Relaxed structures: Cu2CdGeS2Se2

In Cu2CdGeS2Se2, every Ge atom was replaced by Sn or Pb. Each began in the structure of Cu2CdGeS2Se2, and the atoms and the lattice relaxed within its symmetry.

Cu2CdGeS2Se2 (Fmm2), relaxed in PBEsol:
{"group": "Fmm2", "cell": {"a": 7.88, "b": 7.904, "c": 10.747}, "sites": [["Cd", "4a", 0, 0, 0.228], ["Cu", "8b", 0.25, 0.25, 0.0005], ["Ge", "4a", 0, 0, 0.7336], ["S", "8d", 0.2271, 0, 0.6012], ["Se", "8c", 0, 0.2347, 0.8737]]}

Cu2CdPbS2Se2 (Fmm2), relaxed in PBEsol:
{"group": "Fmm2", "cell": {"a": 8.04, "b": 8.1, "c": 11.346}, "sites": [["Cd", "4a", 0, 0, 0.7724], ["Cu", "8b", 0.25, 0.25, 0.0017], ["Pb", "4a", 0, 0, 0.2647], ["S", "8c", 0, 0.2467, 0.9088], ["Se", "8d", 0.2398, 0, 0.6147]]}

Cu2CdSnS2Se2 (Fmm2), held on the lattice of Cu2CdGeS2Se2, relaxed in r2SCAN:
{"group": "Fmm2", "cell": {"a": 7.947, "b": 7.973, "c": 10.792}, "sites": [["Cd", "4a", 0, 0, 0.2266], ["Cu", "8b", 0.25, 0.25, 0.0003], ["S", "8d", 0.2395, 0, 0.5962], ["Se", "8c", 0, 0.2481, 0.8788], ["Sn", "4a", 0, 0, 0.7352]]}

Cu2CdSnS2Se2 (Fmm2), held on the lattice of Cu2CdGeS2Se2, relaxed in PBEsol:
{"group": "Fmm2", "cell": {"a": 7.882, "b": 7.904, "c": 10.745}, "sites": [["Cd", "4a", 0, 0, 0.2264], ["Cu", "8b", 0.25, 0.25, 0.0002], ["S", "8d", 0.2414, 0, 0.5947], ["Se", "8c", 0, 0.2497, 0.3803], ["Sn", "4a", 0, 0, 0.7354]]}
